Relaxed structures: Cu2ZnSnSe4

In Cu2ZnSnSe4, one Se atom in 16 was replaced by Cl or Sb. All runs used one cell of 32 atoms, in which the atoms and the lattice relaxed.

Cl substituting for Se in Cu2ZnSnSe4 (I-42m), 1 in 16, relaxed in r2SCAN (VASP):
32
Lattice="5.7342 -5.7342 -0.0517 5.6907 5.6907 0 -5.7644 0.0737 11.4412" pbc="T T T"
Zn 5.716 -5.716 0.01
Sn 2.853 2.838 0.017
Se 4.321 -4.321 1.497
Se 1.4 -1.4 1.511
Se 7.09 -1.4 1.458
Se 4.361 1.329 1.499
Cu 5.766 -2.903 2.802
Cu 2.906 -0.058 2.837
Cu 8.594 -0.075 2.802
Cu 5.749 2.784 2.837
Se 1.54 1.453 4.098
Se 4.238 4.15 4.098
Se 4.275 -1.543 4.164
Se 7.233 1.415 4.164
Zn 2.858 2.833 5.622
Zn 2.744 -2.744 5.673
Sn 5.694 -0.003 5.691
Sn -0.094 0.094 5.691
Se 1.438 -1.438 7.221
Se 4.212 1.479 7.21
Se 1.467 4.223 7.204
Cl -1.78 1.78 7.435
Cu -0.029 -2.81 8.516
Cu 2.81 0.029 8.516
Cu -3.052 -0.023 8.711
Cu 0.023 3.052 8.711
Se -1.407 -1.327 9.836
Se 1.327 1.407 9.836
Se 1.299 -4.279 9.902
Se 4.279 -1.299 9.902
Zn -0.047 0.047 11.381
Sn 2.782 2.908 11.378

Cl substituting for Se in Cu2ZnSnSe4 (I-42m), 1 in 16, relaxed in PBEsol (VASP):
32
Lattice="5.7098 -5.7098 -0.0426 5.669 5.669 0 -5.7325 0.0635 11.3148" pbc="T T T"
Zn 5.695 -5.695 0.009
Sn 2.843 2.826 0.021
Se 4.31 -4.31 1.498
Se 1.38 -1.38 1.522
Se 7.052 -1.383 1.471
Se 4.349 1.32 1.519
Cu 5.738 -2.889 2.774
Cu 2.888 -0.057 2.816
Cu 8.558 -0.069 2.774
Cu 5.726 2.781 2.816
Se 1.536 1.462 4.047
Se 4.208 4.133 4.047
Se 4.251 -1.545 4.098
Se 7.214 1.418 4.098
Zn 2.746 -2.746 5.608
Sn 5.673 -0.004 5.635
Sn -0.074 0.074 5.636
Zn 2.84 2.829 5.586
Se 1.456 -1.456 7.17
Se 4.186 1.483 7.161
Se 1.47 4.199 7.155
Cl -1.733 1.733 7.344
Cu -0.025 -2.807 8.434
Cu 2.807 0.025 8.434
Cu -3 -0.007 8.593
Cu 0.007 3 8.593
Se -1.383 -1.315 9.713
Se 1.315 1.383 9.713
Se 1.301 -4.277 9.775
Se 4.277 -1.301 9.775
Zn -0.043 0.043 11.267
Sn 2.774 2.895 11.254

Sb substituting for Se in Cu2ZnSnSe4 (I-42m), 1 in 16, relaxed in r2SCAN (VASP):
32
Lattice="5.7265 -5.7265 -0.0082 5.6714 5.6714 0 -5.7071 0.0357 11.5342" pbc="T T T"
Sn 2.91 -2.91 0.042
Zn -0.013 0.013 0.084
Se 1.406 -1.406 1.531
Se 7.086 -1.415 1.51
Se 4.327 1.345 1.482
Se 4.359 -4.359 1.628
Cu 2.87 -0.014 2.838
Cu 5.685 2.801 2.838
Cu 5.759 -2.874 2.915
Cu 8.546 -0.087 2.915
Se 4.249 -1.472 4.161
Se 1.508 1.437 4.194
Se 7.144 1.423 4.161
Se 4.235 4.163 4.194
Zn 2.838 -2.838 5.682
Sn 5.676 -0.005 5.738
Zn 2.862 2.81 5.727
Sn -0.042 0.042 5.761
Se 1.472 -1.472 7.227
Se 4.218 1.454 7.302
Se 1.456 4.215 7.267
Sb -1.564 1.564 7.463
Cu 0.019 -2.807 8.605
Cu 2.807 -0.019 8.605
Cu -2.976 -0.062 8.765
Cu 0.062 2.976 8.765
Se 1.314 -4.308 10.016
Se -1.388 -1.394 9.986
Se 4.308 -1.314 10.016
Se 1.394 1.388 9.986
Sn 2.855 -2.855 11.515
Zn 0.002 -0.002 11.498

Sb substituting for Se in Cu2ZnSnSe4 (I-42m), 1 in 16, relaxed in PBEsol (VASP):
32
Lattice="5.6996 -5.6996 -0.008 5.6481 5.6481 0 -5.6818 0.0337 11.4241" pbc="T T T"
Sn 2.902 -2.902 0.041
Zn -0.013 0.013 0.079
Se 1.392 -1.392 1.531
Se 7.045 -1.397 1.514
Se 4.321 1.327 1.495
Se 4.351 -4.351 1.637
Cu 2.858 -0.019 2.811
Cu 5.667 2.791 2.811
Cu 5.734 -2.859 2.879
Cu 8.507 -0.086 2.879
Se 4.222 -1.48 4.104
Se 1.507 1.435 4.134
Se 7.128 1.426 4.104
Se 4.213 4.142 4.134
Zn 2.824 -2.824 5.628
Sn -0.047 0.047 5.709
Sn 5.652 -0.003 5.685
Zn 2.857 2.791 5.667
Se 1.472 -1.472 7.176
Se 1.465 4.183 7.205
Se 4.19 1.458 7.255
Sb -1.563 1.563 7.427
Cu 0.013 -2.792 8.522
Cu 2.792 -0.013 8.522
Cu -2.983 -0.072 8.697
Cu 0.072 2.983 8.697
Se 1.293 -4.291 9.897
Se -1.377 -1.375 9.866
Se 4.291 -1.293 9.897
Se 1.375 1.377 9.866
Zn 0.001 -0.001 11.383
Sn -2.854 2.854 11.416
